Li2V6TlO12 (P-3)

The starting structure is that of NaLi2Ru6O12 (P-3), with Ru replaced by V, and Na replaced by Tl.

VASP relaxed the atoms and the lattice in PBE+U, with PBE PAW potentials (Li_sv, O, V_pv, Tl_d), a 520 eV cutoff, Gaussian smearing of 0.05 eV, U = 3.25 eV on V d and 3×3×8 k-points along the computed cell's own vectors. r2SCAN was run once at that geometry, with no U, from the same starting spins. The spins are collinear and spin–orbit coupling is left out, so no moment has an orbital part. An atom's moment is the part within a sphere round it, so the atoms' moments needn't add up to the cell's. In a test, such moments on V to Ni lay typically 0.2 to 0.4 μB from measured ordered moments. In a test, a search of spin orders like the one below ended with antiparallel spins for three in four known antiferromagnets, and with parallel ones for seven in eight ferromagnets.

Computing times, on virtual CPUs of a shared Intel Xeon server
Method | k-points | Work | Runs | Total CPU time
PBE+U (VASP) | 3×3×8 | 1 cell of 21 atoms, relaxed | 13 | 8.4 h
r2SCAN (VASP) | 3×3×8 | 1 cell of 21 atoms, fixed geometry | 1 | 55 min
A total includes any relaxation, mostly from another method's geometry, and further runs for band edges, spin states, other properties or references, whose cells and meshes can differ.

A machine-learned potential finds that the relaxed structure, once disturbed, distorts and gains about 12 meV per atom or more. In a metal, r2SCAN tends to overstate moments. The PBE+U formation energy is against the pure elements, each relaxed by the same method but with no U on V. It includes the fitted corrections of Wang et al. (2021) that the Materials Project uses: −0.687 eV for each O and −1.700 eV for each V. In a test on known compounds, such values lay typically 0.05 eV per atom from measured enthalpies, and over 0.18 in one case of ten. It doesn't show whether the crystal is stable against other compounds.

The crystal is trigonal, P-3 (No. 147), with a = 9.438 Å, c = 2.913 Å. These and the sites are of the conventional cell, and the computed one has 21 atoms.

Element | Site | Position | Spin moment in PBE+U (μB) | Spin moment in r2SCAN (μB)
Li | 2d | 1/3, 2/3, 0.4372 | 0.00 | 0.00
O | 6g | 0.5959, 0.1249, 0.2488 | −0.04 | −0.03
O | 6g | 0.2031, 0.3209, 0.2543 | −0.06 | −0.09
V | 6g | 0.0116, 0.3618, 0.2489 | 1.51 | 1.52
Tl | 1a | 0, 0, 0 | 0.01 | 0.00

Property | Method and value
Net spin moment of the 21-atom cell | PBE+U gives 9.00 μB, r2SCAN gives 9.00 μB
Formation energy | PBE+U gives −2.356 eV/atom
Volume | PBE+U gives 10.70 Å³ per atom

In PBE+U the state given has parallel spins, and no gap or one of under 0.1 eV. Its spins started with sizes of 3 μB on V. The crystal was first relaxed from a start with parallel spins, and two other patterns of signs were then tried at that geometry. The first state is the one given. The nearest other had antiparallel spins that don't cancel, with a net moment of 2.98 μB for this cell, and lay 24 meV per atom of V above it. An order that wasn't tried may lie lower. The relaxation kept the symmetry of the atoms and their starting spins. Any distortions of under 0.02 Å were then averaged out.